Orthorhombic PbCd2HgSe4 from first principles

This crystal was derived from PbCd2HgTe4 (Cmmm; itself made from CdTe by substitution) by replacing Te by Se.

The geometry is from PBEsol (Quantum ESPRESSO, 45 Ry cutoff) under symmetry constraints. Values from the machine-learned potential MACE-MPA-0 follow a separate relaxation.

Computing times, on virtual CPUs of a shared server
Method | k-points | One run
PBEsol (Quantum ESPRESSO) | 6×6×9 | 2.8 min on 8 CPUs
MACE-MPA-0 | n/a | under 1 s on 1 CPU
One run is the wall time to compute the 8-atom cell from scratch, at fixed geometry with those k-points, plus any analysis of its bands, orbitals and charges, which differs between methods.

A machine-learned potential finds that this structure, once disturbed, distorts and gains at least 30 meV per atom. The density of states is a broadened average over interpolated bands, and can be 20% or more from the value at the Fermi level itself.

data_PbCd2HgSe4
_symmetry_space_group_name_H-M 'Cmmm'
_symmetry_Int_Tables_number 65
_cell_length_a 8.123
_cell_length_b 11.482
_cell_length_c 4.091
_cell_angle_alpha 90
_cell_angle_beta 90
_cell_angle_gamma 90
loop_
_atom_site_label
_atom_site_fract_x
_atom_site_fract_y
_atom_site_fract_z
Cd1 0.25 0.25 0
Se1 0.2619 0 0
Se2 0 0.2566 0.5
Hg1 0 0.5 0.5
Pb1 0 0 0.5

Formation energy (eV/atom): PBEsol gives −0.375, MACE-MPA-0 gives −0.383
Volume per atom (Å³): PBEsol gives 23.85, MACE-MPA-0 gives 25.26
Density of states at E_F (states/eV per atom): PBEsol gives 0.15

It has no band gap in PBEsol.

At 0 K, MACE-MPA-0 finds it unstable, with imaginary vibration at the zone centre (down to 40i cm⁻¹).